Relaxed structures: YGaAl2N4

In YGaAl2N4, one Ga atom in 4 was replaced by Zn, Ge or Pb. All runs used one cell of 32 atoms, in which the atoms and the lattice relaxed.

YGaAl2N4 (Pm), relaxed in r2SCAN:
{"group": "Pm", "cell": {"a": 5.269, "b": 3.283, "c": 5.747, "beta": 90.72}, "sites": [["Al", "1a", 0.9975, 0, 0.9912], ["Al", "1b", 0.9918, 0.5, 0.5102], ["Ga", "1b", 0.5032, 0.5, 0.8326], ["N", "1a", 0.0679, 0, 0.3321], ["N", "1a", 0.641, 0, 0.9686], ["N", "1b", 0.1226, 0.5, 0.8365], ["N", "1b", 0.6426, 0.5, 0.5321], ["Y", "1a", 0.5062, 0, 0.3301]]}

YGaAl2N4 (Pm), relaxed in r2SCAN+rVV10:
{"group": "Pm", "cell": {"a": 5.259, "b": 3.277, "c": 5.737, "beta": 90.76}, "sites": [["Al", "1a", 0.9976, 0, 0.9913], ["Al", "1b", 0.9921, 0.5, 0.5103], ["Ga", "1b", 0.5029, 0.5, 0.8326], ["N", "1a", 0.0678, 0, 0.3322], ["N", "1a", 0.641, 0, 0.9683], ["N", "1b", 0.1226, 0.5, 0.8367], ["N", "1b", 0.6426, 0.5, 0.5322], ["Y", "1a", 0.5061, 0, 0.3298]]}

Zn substituting for Ga in YGaAl2N4 (Pm), 1 in 4, spin-polarized, relaxed in r2SCAN:
32
Lattice="-5.2672 0 -5.6198 5.3736 0 -5.7181 5.3204 -6.5972 -0.0491" pbc="T T T"
Y 2.754 -3.303 -9.558
N 5.772 -6.59 -9.504
Al 5.323 -4.948 -8.483
N 3.465 -4.948 -8.397
N 3.508 -1.699 -8.374
Al 0.033 -1.639 -8.449
Zn 8.013 -4.948 -6.659
N 0.746 -4.948 -6.587
Ga 2.746 -4.948 -6.64
N 5.943 -4.948 -6.629
Ga 2.736 -1.691 -6.646
Ga -2.585 -1.608 -6.596
N 0.729 -1.635 -6.598
N -1.8 -3.239 -5.884
N 3.52 -0.059 -5.933
N 3.444 -6.586 -5.844
Al 5.332 -6.583 -5.762
N 3.444 -3.31 -5.844
Al 5.332 -3.313 -5.762
Al 0.071 -3.293 -5.733
Y 8.022 -6.593 -3.939
Y 2.717 -6.589 -3.756
N 0.398 -3.306 -3.786
Y 2.717 -3.307 -3.756
N 5.723 -3.289 -3.824
N 0.402 -0.01 -3.775
Al 5.343 -4.948 -2.812
Al -0.02 -1.659 -2.78
N 3.52 -4.948 -2.669
N 3.455 -1.6 -2.705
N 0.676 -1.663 -0.93
Al 0.018 -0.006 -0.064

Zn substituting for Ga in YGaAl2N4 (Pm), 1 in 4, spin-polarized, relaxed in PBEsol:
32
Lattice="-5.2567 0 -5.6127 5.3582 0 -5.7065 5.3074 -6.5942 -0.0469" pbc="T T T"
N 5.763 -6.587 -9.487
Y 2.739 -3.302 -9.544
Al 5.314 -4.946 -8.47
N 3.449 -4.946 -8.389
N 3.492 -1.701 -8.362
Al 0.037 -1.638 -8.436
N 0.742 -4.946 -6.577
Ga 2.734 -4.946 -6.627
N 5.929 -4.946 -6.617
Zn 7.987 -4.946 -6.639
Ga 2.723 -1.687 -6.628
Ga -2.584 -1.61 -6.581
N 0.724 -1.633 -6.587
N -1.802 -3.238 -5.868
N 3.506 -0.059 -5.915
N 3.429 -6.582 -5.829
Al 5.32 -6.581 -5.753
N 3.429 -3.309 -5.829
Al 5.32 -3.311 -5.753
Al 0.071 -3.291 -5.724
Y 7.995 -6.589 -3.931
N 0.405 -3.304 -3.78
N 5.71 -3.287 -3.816
N 0.403 -0.01 -3.769
Y 2.71 -6.584 -3.748
Y 2.71 -3.307 -3.748
Al 5.329 -4.946 -2.807
Al -0.014 -1.659 -2.777
N 3.5 -4.946 -2.666
N 3.441 -1.597 -2.703
N 0.674 -1.664 -0.927
Al 0.02 -0.006 -0.065

Zn substituting for Ga in YGaAl2N4 (Pm), 1 in 4, spin-polarized, relaxed in r2SCAN+rVV10:
32
Lattice="-5.2554 0 -5.6063 5.3666 0 -5.7092 5.311 -6.5841 -0.0514" pbc="T T T"
N 5.765 -6.576 -9.488
Y 2.753 -3.297 -9.545
Al 5.318 -4.938 -8.469
N 3.462 -4.938 -8.381
N 3.505 -1.697 -8.359
Al 0.038 -1.636 -8.432
N 0.75 -4.938 -6.573
Ga 2.743 -4.938 -6.627
N 5.937 -4.938 -6.617
Zn 7.999 -4.938 -6.649
Ga 2.732 -1.688 -6.634
Ga -2.579 -1.605 -6.582
N 0.731 -1.632 -6.584
N -1.794 -3.234 -5.876
N 3.517 -0.058 -5.927
N 3.44 -6.573 -5.834
Al 5.326 -6.571 -5.753
N 3.44 -3.303 -5.833
Al 5.326 -3.305 -5.753
Al 0.075 -3.287 -5.722
Y 8.009 -6.579 -3.939
N 0.398 -3.3 -3.779
N 5.714 -3.282 -3.818
N 0.403 -0.01 -3.766
Y 2.713 -6.575 -3.749
Y 2.713 -3.301 -3.749
Al 5.338 -4.938 -2.808
Al -0.018 -1.657 -2.774
N 3.517 -4.938 -2.662
N 3.45 -1.595 -2.701
N 0.675 -1.66 -0.927
Al 0.019 -0.005 -0.064

Zn substituting for Ga in YGaAl2N4 (Pm), 1 in 4, spin-polarized, relaxed in HSE06:
32
Lattice="-5.2518 0 -5.6231 5.353 0 -5.7169 5.3024 -6.6018 -0.0469" pbc="T T T"
Y 2.753 -3.305 -9.557
N 5.755 -6.593 -9.504
Al 5.297 -4.951 -8.484
Al 0.03 -1.639 -8.452
N 3.441 -4.951 -8.399
N 3.487 -1.699 -8.382
Zn 7.966 -4.951 -6.652
Ga 2.724 -1.693 -6.651
N 0.744 -4.951 -6.588
Ga 2.739 -4.951 -6.638
N 5.908 -4.951 -6.629
Ga -2.578 -1.608 -6.604
N 0.72 -1.637 -6.601
N -1.805 -3.246 -5.889
N 3.498 -0.055 -5.936
N 3.421 -6.594 -5.834
Al 5.308 -6.59 -5.761
N 3.421 -3.309 -5.834
Al 5.308 -3.313 -5.761
Al 0.069 -3.297 -5.736
Y 8.004 -6.598 -3.934
N 0.402 -3.31 -3.788
N 5.712 -3.291 -3.823
N 0.41 -0.01 -3.776
Y 2.711 -6.594 -3.749
Y 2.711 -3.309 -3.749
Al 5.341 -4.951 -2.809
Al -0.021 -1.662 -2.782
N 3.516 -4.951 -2.664
N 3.436 -1.601 -2.712
N 0.67 -1.664 -0.931
Al 0.018 -0.004 -0.066

Ge substituting for Ga in YGaAl2N4 (Pm), 1 in 4, relaxed in r2SCAN:
32
Lattice="-5.2429 0 -5.7623 5.2539 0 -5.775 5.2484 -6.594 -0.0063" pbc="T T T"
Y 2.696 -3.272 -9.594
N 0.327 -0.012 -9.642
Al 5.214 -4.946 -8.628
Al -0.043 -1.674 -8.598
N 3.387 -4.946 -8.442
N 3.371 -1.589 -8.447
Ge 7.919 -4.946 -6.751
N 0.64 -4.946 -6.724
Ga 2.66 -4.946 -6.698
N 5.976 -4.946 -6.743
Ga -2.604 -1.662 -6.709
N 0.638 -1.665 -6.719
Ga 2.645 -1.635 -6.715
N 8.581 -6.514 -5.963
N -1.916 -3.377 -5.951
N 3.399 -3.278 -5.968
N -1.849 -0.019 -5.961
Al -0.014 -3.31 -5.83
Al 5.262 -3.27 -5.815
Al 0.014 -0.027 -5.808
Y 2.631 -6.58 -3.925
N 5.623 -6.577 -3.866
N 0.321 -3.285 -3.874
Y 2.631 -3.311 -3.925
N 5.623 -3.314 -3.866
Y 2.69 -0.025 -3.825
Al 5.214 -4.946 -2.84
Al -0.048 -1.623 -2.829
N 3.355 -4.946 -2.65
N 3.366 -1.708 -2.679
N 0.633 -1.632 -0.951
Al 5.229 -6.581 -0.068

Ge substituting for Ga in YGaAl2N4 (Pm), 1 in 4, relaxed in PBEsol:
32
Lattice="-5.2182 0 -5.7674 5.2318 0 -5.7824 5.225 -6.5887 -0.0075" pbc="T T T"
N 0.34 -0.01 -9.656
Y 2.685 -3.272 -9.609
Al 5.205 -4.942 -8.641
Al -0.03 -1.667 -8.612
N 3.37 -4.942 -8.46
N 3.351 -1.596 -8.456
N 5.941 -4.942 -6.751
Ge 7.881 -4.942 -6.755
N 0.634 -4.942 -6.733
Ga 2.642 -4.942 -6.714
Ga -2.595 -1.655 -6.71
N 0.635 -1.66 -6.73
Ga 2.63 -1.64 -6.718
N 8.538 -6.519 -5.966
N -1.912 -3.364 -5.951
N 3.372 -3.284 -5.968
N -1.853 -0.01 -5.96
Al -0.007 -3.302 -5.835
Al 5.24 -3.271 -5.824
Al 0.015 -0.024 -5.816
Y 2.633 -6.581 -3.92
N 5.6 -6.573 -3.874
N 0.333 -3.284 -3.881
Y 2.633 -3.303 -3.92
N 5.6 -3.31 -3.874
Y 2.678 -0.023 -3.834
Al 5.2 -4.942 -2.846
Al -0.037 -1.627 -2.837
N 3.332 -4.942 -2.66
N 3.345 -1.698 -2.681
N 0.628 -1.634 -0.955
Al 5.211 -6.581 -0.068

Ge substituting for Ga in YGaAl2N4 (Pm), 1 in 4, relaxed in r2SCAN+rVV10:
32
Lattice="-5.2315 0 -5.7509 5.245 0 -5.7658 5.2382 -6.5769 -0.0075" pbc="T T T"
Y 2.698 -3.26 -9.572
N 0.32 -0.015 -9.625
Al 5.205 -4.933 -8.61
Al -0.039 -1.675 -8.582
N 3.38 -4.933 -8.42
N 3.367 -1.573 -8.432
N 0.639 -4.933 -6.711
Ga 2.655 -4.933 -6.678
N 5.967 -4.933 -6.734
Ge 7.904 -4.933 -6.745
Ga -2.598 -1.662 -6.697
N 0.64 -1.663 -6.708
Ga 2.64 -1.626 -6.704
N 8.563 -6.494 -5.953
N 3.398 -3.261 -5.961
N -1.841 -0.027 -5.953
N -1.913 -3.371 -5.938
Al -0.014 -3.302 -5.82
Al 5.258 -3.261 -5.805
Al 0.02 -0.028 -5.798
Y 2.618 -6.558 -3.928
N 5.619 -6.559 -3.862
N 0.313 -3.274 -3.866
Y 2.618 -3.307 -3.928
N 5.619 -3.307 -3.862
Y 2.692 -0.029 -3.814
Al 5.208 -4.933 -2.839
Al -0.046 -1.614 -2.824
N 3.36 -1.715 -2.674
N 3.351 -4.933 -2.648
N 0.633 -1.626 -0.949
Al 5.217 -6.563 -0.07

Ge substituting for Ga in YGaAl2N4 (Pm), 1 in 4, relaxed in HSE06:
32
Lattice="-5.223 0 -5.7675 5.2338 0 -5.78 5.2284 -6.5811 -0.0063" pbc="T T T"
N 0.309 -0.019 -9.651
Y 2.711 -3.263 -9.589
Al 5.193 -4.936 -8.628
Al -0.042 -1.685 -8.606
N 3.354 -1.564 -8.465
N 3.367 -4.936 -8.43
N 5.958 -4.936 -6.752
Ge 7.889 -4.936 -6.767
N 0.633 -4.936 -6.732
Ga 2.651 -4.936 -6.679
Ga -2.593 -1.671 -6.728
N 0.638 -1.667 -6.727
Ga 2.636 -1.619 -6.735
N 8.534 -6.492 -5.962
N 3.386 -3.244 -5.967
N -1.842 -0.046 -5.961
N -1.922 -3.38 -5.95
Al -0.02 -3.308 -5.839
Al 5.248 -3.258 -5.816
Al 0.02 -0.033 -5.81
Y 2.603 -6.553 -3.943
N 5.624 -6.562 -3.871
N 0.304 -3.271 -3.877
Y 2.603 -3.319 -3.943
N 5.624 -3.31 -3.871
Y 2.705 -0.027 -3.815
Al 5.199 -4.936 -2.847
Al -0.047 -1.605 -2.832
N 3.343 -4.936 -2.654
N 3.349 -1.726 -2.691
N 0.633 -1.624 -0.953
Al 5.203 -6.564 -0.072

Pb substituting for Ga in YGaAl2N4 (Pm), 1 in 4, spin-polarized, relaxed in r2SCAN:
32
Lattice="-5.4018 0 -5.7481 5.3663 0 -5.7156 5.3841 -6.6625 0.0163" pbc="T T T"
Y 2.611 -3.303 -9.55
N 5.816 -6.658 -9.544
Al 5.266 -4.997 -8.607
Al -0.077 -1.629 -8.565
N 3.405 -4.997 -8.503
N 3.464 -1.699 -8.415
N 0.629 -4.997 -6.69
Ga 2.682 -4.997 -6.728
N 5.741 -4.997 -6.717
Ga 2.696 -1.736 -6.694
Ga -2.688 -1.595 -6.71
N 0.68 -1.624 -6.704
Pb 8.041 -4.997 -6.425
N 3.374 -6.616 -5.916
N 3.374 -3.378 -5.916
Al 0.061 -3.262 -5.761
Al 5.264 -3.329 -5.794
N -1.786 -3.013 -5.79
N 3.598 -0.318 -5.773
Al -0.12 -0.002 -5.81
N 0.296 -0.009 -3.859
N 0.449 -3.336 -3.829
Y 2.764 -3.322 -3.798
N 5.68 -3.323 -3.842
Y -2.621 -0.01 -3.814
Y 2.629 -0.028 -3.818
Al 5.332 -4.997 -2.801
Al -0.059 -1.702 -2.833
N 3.49 -4.997 -2.661
N 3.482 -1.633 -2.683
N 0.697 -1.707 -0.972
Al 0.078 -0.069 -0.029

Pb substituting for Ga in YGaAl2N4 (Pm), 1 in 4, spin-polarized, relaxed in PBEsol:
32
Lattice="-5.3796 0 -5.744 5.3505 0 -5.7173 5.365 -6.6567 0.0134" pbc="T T T"
N 5.811 -6.65 -9.546
Y 2.605 -3.3 -9.549
Al 5.261 -4.993 -8.611
Al -0.065 -1.625 -8.565
N 3.393 -4.993 -8.507
N 3.449 -1.698 -8.416
N 0.629 -4.993 -6.688
Ga 2.673 -4.993 -6.728
N 5.727 -4.993 -6.715
Ga 2.683 -1.733 -6.691
Ga -2.682 -1.595 -6.705
N 0.677 -1.623 -6.704
Pb 8.015 -4.993 -6.428
N 3.357 -6.61 -5.913
N 3.357 -3.375 -5.913
Al 0.069 -3.263 -5.761
Al 5.251 -3.322 -5.796
N -1.784 -3.012 -5.779
N 3.581 -0.316 -5.765
Al -5.296 -0.065 -5.775
Al -0.115 -0.006 -5.809
N 0.301 -0.011 -3.859
N 0.461 -3.335 -3.829
Y 2.761 -3.318 -3.801
N 5.666 -3.317 -3.845
Y -2.604 -0.011 -3.814
Y 2.62 -0.028 -3.819
Al 5.322 -4.993 -2.807
Al -0.051 -1.703 -2.834
N 3.473 -4.993 -2.669
N 3.464 -1.63 -2.686
N 0.692 -1.705 -0.973

Pb substituting for Ga in YGaAl2N4 (Pm), 1 in 4, spin-polarized, relaxed in r2SCAN+rVV10:
32
Lattice="-5.3922 0 -5.7369 5.3568 0 -5.7044 5.3745 -6.6477 0.0163" pbc="T T T"
N 5.807 -6.643 -9.526
Y 2.603 -3.296 -9.532
Al 5.259 -4.986 -8.592
N 3.399 -4.986 -8.488
Al -0.075 -1.624 -8.549
N 3.459 -1.696 -8.397
N 0.629 -4.986 -6.676
Ga 2.676 -4.986 -6.715
N 5.731 -4.986 -6.704
Ga 2.689 -1.732 -6.68
Ga -2.685 -1.592 -6.696
N 0.679 -1.62 -6.691
Pb 8.024 -4.986 -6.407
N 3.367 -6.601 -5.905
N 3.367 -3.371 -5.905
Al 0.063 -3.257 -5.751
Al 5.254 -3.321 -5.784
N -1.781 -3.007 -5.779
N 3.593 -0.317 -5.762
Al -0.12 -0.003 -5.8
N 0.292 -0.009 -3.851
N 0.451 -3.329 -3.822
Y 2.76 -3.315 -3.79
N 5.667 -3.315 -3.835
Y -2.614 -0.009 -3.806
Y 2.62 -0.028 -3.812
Al 5.323 -4.986 -2.795
Al -0.057 -1.7 -2.828
N 3.483 -4.986 -2.651
N 3.476 -1.628 -2.677
N 0.697 -1.704 -0.97
Al 0.081 -0.067 -0.03

Pb substituting for Ga in YGaAl2N4 (Pm), 1 in 4, spin-polarized, relaxed in HSE06:
32
Lattice="-5.3752 0 -5.7498 5.3419 0 -5.7191 5.3585 -6.6623 0.0154" pbc="T T T"
N 5.797 -6.658 -9.55
Y 2.602 -3.308 -9.56
Al 5.245 -4.997 -8.611
Al -0.075 -1.626 -8.567
N 3.385 -4.997 -8.51
N 3.44 -1.703 -8.425
N 0.628 -4.997 -6.691
Ga 2.675 -4.997 -6.732
N 5.729 -4.997 -6.721
Ga 2.687 -1.737 -6.699
Ga -2.672 -1.594 -6.715
N 0.676 -1.623 -6.705
Pb 8.008 -4.997 -6.43
N 3.354 -6.616 -5.914
N 3.354 -3.378 -5.914
Al 0.061 -3.263 -5.764
Al 5.241 -3.329 -5.798
N -1.786 -3.024 -5.798
N 3.572 -0.307 -5.782
Al -0.117 -0.002 -5.813
N 0.296 -0.008 -3.857
N 0.455 -3.335 -3.831
Y 2.761 -3.322 -3.798
N 5.655 -3.323 -3.842
Y -2.598 -0.01 -3.814
Y 2.619 -0.023 -3.826
Al 5.306 -4.997 -2.797
Al -0.059 -1.705 -2.832
N 3.463 -4.997 -2.656
N 3.457 -1.628 -2.691
N 0.692 -1.708 -0.971
Al 0.077 -0.069 -0.03
